Crystal record: BaSrZnAg (F-43m)

This crystal was derived from BaSrPdAg (F-43m) by replacing Pd by Zn.

We optimised the atoms and lattice with plane-wave r2SCAN in our DFT code, keeping the symmetry. For comparison we relaxed it with the hybrid HSE06 (our DFT code).

Computing times, on virtual CPUs of a shared AMD EPYC server
Method | k-points | One run
r2SCAN (our DFT code) | 9×9×9 | 39 s on 1 CPU
MS2 (VASP) | 9×9×9 | not given
MS-PBEl (VASP) | 9×9×9 | not given
HSE06 (our DFT code) | 7×7×7 | 37 s on 4 CPUs
HISS (our DFT code) | 7×7×7 | 36 s on 4 CPUs
One run is the wall time to compute the 4-atom cell from scratch, at fixed geometry with those k-points, plus any analysis of its bands, orbitals and charges, which differs between methods.

The plasma energy is the unscreened one, from the bands' slopes on the Fermi surface, which was sampled on a fine grid of its own, and not on the k-mesh. It is not the plasmon's energy, which is shifted by transitions between bands. Among metals that have been measured, Drude fits to optical data mostly come within 10% of such values for simple and noble metals. They are up to about 40% lower for transition metals and their compounds, and lower still for strongly correlated ones. The resistivity is only the part that phonons cause in a perfect, ordered crystal, by the Boltzmann equation with harmonic phonons and no thermal expansion. In tests, half of 74 compounds measured 1.1 to 2 times r2SCAN's value, or 1.2 to 2.1 times PBEsol's, in part from their defects. A quarter measured more, carbides often several times as much, and a few about a third less than was computed. HSE06 tends to make a metal's bands too wide and its moments too large, so a GGA is often nearer to measurement.

{"space_group": "F-43m (No. 216)", "abc_angstrom": [7.984, 7.984, 7.984], "angles": [90, 90, 90], "sites": [["Sr", "4b", 0, 0, 0.5], ["Zn", "4c", 0.25, 0.25, 0.25], ["Ag", "4d", 0.25, 0.25, 0.75], ["Ba", "4a", 0, 0, 0]]}

Method | Formation energy (eV/atom) | Volume per atom (Å³) | Resistivity from phonons at 300 K (mean over directions), in μΩ cm | Drude plasma energy (mean over directions), in eV
r2SCAN | −0.175 | 31.81 | 37.2 | 4.31
HSE06 | −0.167 | 33.22 | n/a | n/a

It has no band gap in r2SCAN. It has none in HSE06 or HISS either. Local-orbital WC in the program SIESTA disagrees on the volume per atom, giving 28.34 Å³. LDA in the program Quantum ESPRESSO disagrees on the volume per atom, giving 28.50 Å³.

At 0 K, r2SCAN finds no imaginary vibration in a supercell of 32 atoms.